Relaxed structures: IrSnSe4

Sheets with different numbers of (100) layers were taken from layered IrSnSe4, stacked as in the bulk. Indices refer to the conventional cell of the ordered crystal (C2/m). On the hexagonal axes of the simpler crystal in which Sn and Ir aren't told apart, (100) is of the type {0001}. Each sheet stands free in vacuum, and its atoms and in-plane lattice relaxed.

IrSnSe4 (C2/m), relaxed in rVV10:
{"group": "C2/m", "cell": {"a": 11.595, "b": 3.794, "c": 6.809, "beta": 102.62}, "sites": [["Ir", "2d", 0, 0.5, 0.5], ["Se", "4i", 0.1215, 0, 0.3978], ["Se", "4i", 0.1341, 0.5, 0.8459], ["Sn", "2a", 0, 0, 0]]}

IrSnSe4 (C2/m), relaxed in r2SCAN+D3(BJ)-ATM:
{"group": "C2/m", "cell": {"a": 11.577, "b": 3.715, "c": 6.657, "beta": 102.4}, "sites": [["Ir", "2d", 0, 0.5, 0.5], ["Se", "4i", 0.1193, 0, 0.3961], ["Se", "4i", 0.1303, 0.5, 0.8476], ["Sn", "2a", 0, 0, 0]]}

A sheet of IrSnSe4 (C2/m), 1 layer, relaxed in r2SCAN+D3(BJ):
6
Lattice="6.6048 0 0 0 3.6461 0 0 0 16.034" pbc="T T F"
Se 5.252 1.823 6.498
Se 2.283 0 6.636
Sn 0 0 8.017
Ir 3.302 1.823 8.017
Se 4.322 0 9.398
Se 1.352 1.823 9.536

A sheet of IrSnSe4 (C2/m), 1 layer, relaxed in rVV10:
6
Lattice="6.7549 0 0 0 3.7244 0 0 0 16.034" pbc="T T F"
Se 5.354 1.862 6.463
Se 2.344 0 6.613
Sn 0 0 8.017
Ir 3.377 1.862 8.017
Se 4.411 0 9.421
Se 1.401 1.862 9.571

A sheet of IrSnSe4 (C2/m), 1 layer, relaxed in r2SCAN+D3(BJ)-ATM:
6
Lattice="6.6064 0 0 0 3.6493 0 0 0 16.034" pbc="T T F"
Se 5.255 1.825 6.5
Se 2.285 0 6.638
Sn 0 0 8.017
Ir 3.303 1.825 8.017
Se 4.322 0 9.396
Se 1.352 1.825 9.534

A sheet of IrSnSe4 (C2/m), 2 layers, relaxed in r2SCAN+D3(BJ):
12
Lattice="6.6023 0 0 0 3.7065 0 0 0 21.6909" pbc="T T F"
Se 5.318 1.853 6.541
Se 2.376 0 6.672
Sn 0.042 0 7.962
Ir 3.33 1.853 8.091
Se 4.352 0 9.387
Se 1.368 1.853 9.528
Se 6.462 0 12.163
Se 3.478 1.853 12.304
Ir 4.5 0 13.6
Sn 1.185 1.853 13.728
Se 5.454 1.853 15.018
Se 2.512 0 15.149

A sheet of IrSnSe4 (C2/m), 2 layers, relaxed in rVV10:
12
Lattice="6.7547 0 0 0 3.7854 0 0 0 21.6909" pbc="T T F"
Se 5.438 1.893 6.475
Se 2.46 0 6.626
Sn 0.052 0 7.919
Ir 3.422 1.893 8.066
Se 4.467 0 9.39
Se 1.436 1.893 9.544
Se 6.575 0 12.147
Se 3.544 1.893 12.3
Ir 4.589 0 13.625
Sn 1.205 1.893 13.772
Se 5.551 1.893 15.065
Se 2.573 0 15.215

A sheet of IrSnSe4 (C2/m), 2 layers, relaxed in r2SCAN+D3(BJ)-ATM:
12
Lattice="6.6088 0 0 0 3.7101 0 0 0 21.6909" pbc="T T F"
Se 5.316 1.855 6.533
Se 2.373 0 6.663
Sn 0.036 0 7.951
Ir 3.327 1.855 8.08
Se 4.349 0 9.376
Se 1.363 1.855 9.516
Se 6.474 0 12.175
Se 3.489 1.855 12.315
Ir 4.511 0 13.61
Sn 1.193 1.855 13.739
Se 5.465 1.855 15.028
Se 2.522 0 15.158

A sheet of IrSnSe4 (C2/m), 4 layers, relaxed in r2SCAN+D3(BJ):
24
Lattice="6.6339 0 0 0 3.7023 0 0 0 33.0047" pbc="T T F"
Se 5.34 1.851 6.577
Se 2.387 0 6.699
Sn 0.05 0 7.991
Ir 3.346 1.851 8.124
Se 4.372 0 9.408
Se 1.377 1.851 9.556
Se 6.554 0 12.206
Se 3.588 1.851 12.329
Ir 4.576 0 13.688
Sn 1.262 1.851 13.687
Se 5.56 1.851 15.035
Se 2.587 0 15.163
Se 1.114 1.851 17.842
Se 4.775 0 17.969
Sn 2.439 0 19.317
Ir 5.759 1.851 19.317
Se 0.113 0 20.675
Se 3.781 1.851 20.799
Se 2.324 0 23.449
Se 5.963 1.851 23.597
Ir 0.355 0 24.88
Sn 3.651 1.851 25.013
Se 1.313 1.851 26.305
Se 4.995 0 26.427

A sheet of IrSnSe4 (C2/m), 4 layers, relaxed in rVV10:
24
Lattice="6.7838 0 0 0 3.7867 0 0 0 33.0047" pbc="T T F"
Se 5.546 1.893 6.464
Se 2.558 0 6.61
Sn 0.144 0 7.901
Ir 3.525 1.893 8.053
Se 4.572 0 9.365
Se 1.532 1.893 9.525
Se 6.713 0 12.135
Se 3.703 1.893 12.281
Ir 4.709 0 13.661
Sn 1.319 1.893 13.666
Se 5.706 1.893 15.038
Se 2.694 0 15.184
Se 1.09 1.893 17.821
Se 4.862 0 17.967
Sn 2.466 0 19.338
Ir 5.859 1.893 19.344
Se 0.081 0 20.723
Se 3.856 1.893 20.87
Se 2.252 0 23.479
Se 5.996 1.893 23.639
Ir 0.26 0 24.951
Sn 3.641 1.893 25.103
Se 1.226 1.893 26.394
Se 5.023 0 26.54

A sheet of IrSnSe4 (C2/m), 4 layers, relaxed in r2SCAN+D3(BJ)-ATM:
24
Lattice="6.642 0 0 0 3.7073 0 0 0 33.0047" pbc="T T F"
Se 5.339 1.854 6.542
Se 2.385 0 6.664
Sn 0.045 0 7.954
Ir 3.345 1.854 8.088
Se 4.371 0 9.369
Se 1.373 1.854 9.517
Se 6.56 0 12.192
Se 3.591 1.854 12.316
Ir 4.58 0 13.673
Sn 1.262 1.854 13.674
Se 5.564 1.854 15.02
Se 2.589 0 15.148
Se 1.116 1.854 17.857
Se 4.783 0 17.984
Sn 2.444 0 19.331
Ir 5.767 1.854 19.331
Se 0.115 0 20.689
Se 3.788 1.854 20.812
Se 2.333 0 23.488
Se 5.976 1.854 23.636
Ir 0.361 0 24.916
Sn 3.661 1.854 25.051
Se 1.32 1.854 26.341
Se 5.008 0 26.462
